Relaxed structures: InSeO3F

In InSeO3F, every F atom was replaced by H or Cl. Each began in the structure of InSeO3F, and the atoms and the lattice relaxed within its symmetry.

InSeO3F (P-1), relaxed in PBEsol (GPAW):
{"group": "P-1", "cell": {"a": 4.172, "b": 6.249, "c": 6.581, "alpha": 94.94, "beta": 97.19, "gamma": 96.05}, "sites": [["F", "2i", 0.4542, 0.8169, 0.7699], ["In", "2i", 0.044, 0.1366, 0.2604], ["O", "2i", 0.0285, 0.8214, 0.0775], ["O", "2i", 0.1195, 0.4893, 0.2924], ["O", "2i", 0.1821, 0.1649, 0.5899], ["Se", "2i", 0.1854, 0.3664, 0.7896]]}

InSeO3H (P-1), held on the lattice of InSeO3F, relaxed in PBEsol (GPAW):
{"group": "P-1", "cell": {"a": 4.171, "b": 6.248, "c": 6.58, "alpha": 94.95, "beta": 97.22, "gamma": 96.06}, "sites": [["H", "2i", 0.4312, 0.8424, 0.7386], ["In", "2i", 0.1398, 0.1333, 0.2678], ["O", "2i", 0.0604, 0.804, 0.0544], ["O", "2i", 0.1342, 0.1593, 0.6072], ["O", "2i", 0.162, 0.492, 0.3041], ["Se", "2i", 0.1428, 0.3723, 0.7955]]}
